Hf3TaRh2 (P4/mmm)

The starting structure is a calculated one from the Alexandria database (agm003439034).

Method
Structure relaxed by r2SCAN in our DFT code. Also run on that structure: the hybrid HSE06 (our DFT code). Relaxed separately: PBEsol (our DFT code) and the machine-learned potential PET-MAD-S 1.6.

Computing times, on virtual CPUs of a shared AMD EPYC server
Method | k-points | One run
r2SCAN (our DFT code) | 11×11×4 | 64 s on 1 CPU
r2SCAN (VASP) | 11×11×4 | not given
PBEsol (our DFT code) | 11×11×4 | 42 s on 1 CPU
TASK (VASP) | 11×11×4 | not given
r2SCAN+SOC (our DFT code) | 11×11×4 | 78 s on 2 CPUs
HSE06 (our DFT code) | 10×10×4 | 64 s on 8 CPUs
PET-MAD-S 1.6 | n/a | under 1 s on 1 CPU
PBEsol+DMFT (w2dynamics) | 10×10×4 | not given
One run is the wall time to compute the 6-atom cell from scratch, at fixed geometry with those k-points, plus any analysis of its bands, orbitals and charges, which differs between methods. DMFT's k-points and times are for primitive cells, which can have fewer atoms, and one run covers its bands and all the iterations of its loop.

HSE06 tends to make a metal's bands too wide and its moments too large, so a GGA is often nearer to measurement. The density of states is a broadened average over interpolated bands, and can be 20% or more from the value at the Fermi level itself.

Structure
The crystal is tetragonal (P4/mmm). Its primitive cell in extended XYZ format, in Å:
6
Lattice="3.2748 0 0 0 3.2748 0 0 0 10.0929" pbc="T T T"
Rh 1.637 1.637 1.545
Rh 1.637 1.637 8.548
Hf 0 0 0
Hf 0 0 3.227
Hf 0 0 6.866
Ta 1.637 1.637 5.046

Stability
At 0 K, PBEsol finds no imaginary vibration at the zone centre.

Properties
Property | r2SCAN | HSE06 | PBEsol | PET-MAD-S 1.6
Formation energy (eV/atom) | −0.605 | n/a | −0.564 | −0.594
Volume per atom (Å³) | 18.04 | n/a | 17.65 | 18.07
Bulk modulus (GPa) | n/a | n/a | 179 | 145
Density of states at E_F (states/eV per atom) | 0.61 | 0.49 | 0.65 | n/a
Highest phonon at Γ (cm⁻¹) | n/a | n/a | 187 | 179

It has no band gap in r2SCAN, and the states at the Fermi level are mainly Hf d, Ta d and Rh d. It has none in HSE06 either. Dynamical mean-field theory (PBEsol+DMFT in w2dynamics; U = 4.5 eV and J = 0.67 eV on Rh d) describes the paramagnet at 600 K. Such results depend on U and J. The paramagnet is a Fermi liquid. It has a mass enhancement of 1.0 and no large unscreened d moment.